Computed properties of In5AlN3As3 (P31m)

In5AlN3As3 was modelled from Ga5AlN3As3 (P31m; itself made from GaN by substitution) by replacing Ga by In.

We optimised the atoms and lattice with plane-wave r2SCAN in VASP, keeping the symmetry. We then ran the hybrid HSE06 (VASP) on the result. For comparison we relaxed it with PBEsol (VASP) and the machine-learned potential PET-OMAD-S.

Computing times, on virtual CPUs of a shared Intel Xeon server
Method | k-points | One run
r2SCAN (VASP) | 7×7×6 | 3.6 min on 6 CPUs
PBEsol (VASP) | 7×7×6 | 3.1 min on 2 CPUs
SCAN (VASP) | 7×7×6 | 11 min on 2 CPUs
HSE06 (VASP) | 6×6×6 | 44 min on 16 CPUs
PET-OMAD-S | n/a | under 1 s on 1 CPU
One run is the wall time to compute the 12-atom cell from scratch, at fixed geometry with those k-points, plus any analysis of its bands, orbitals and charges, which differs between methods. HSE06 (VASP) takes its exact exchange from every second k-point along each axis.

HSE06 tends to make a metal's bands too wide and its moments too large, so a GGA is often nearer to measurement. The density of states is a broadened average over interpolated bands, and can be 20% or more from the value at the Fermi level itself.

data_In5AlN3As3
_symmetry_space_group_name_H-M 'P31m'
_symmetry_Int_Tables_number 157
_cell_length_a 6.576
_cell_length_b 6.576
_cell_length_c 6.531
_cell_angle_alpha 90
_cell_angle_beta 90
_cell_angle_gamma 120
loop_
_atom_site_label
_atom_site_fract_x
_atom_site_fract_y
_atom_site_fract_z
N1 0 0.2951 0.3819
Al1 0 0 0.4488
In1 0.3333 0.6667 0.4655
In2 0 0.3166 0.0504
As1 0.3333 0.6667 0.8723
As2 0 0 0.8287

Formation energy (eV/atom): r2SCAN gives −0.094, PBEsol gives 0.020, PET-OMAD-S gives 0.025
Volume per atom (Å³): r2SCAN gives 20.38, PBEsol gives 20.13, PET-OMAD-S gives 20.21
Bulk modulus (GPa): PET-OMAD-S gives 76
Density of states within 0.4 eV of E_F (states/eV per atom): r2SCAN gives 0.19, HSE06 gives 0.13, PBEsol gives 0.25

It has no band gap in r2SCAN. It has none in HSE06 either.

At 0 K, PET-OMAD-S finds no imaginary vibration at the zone centre.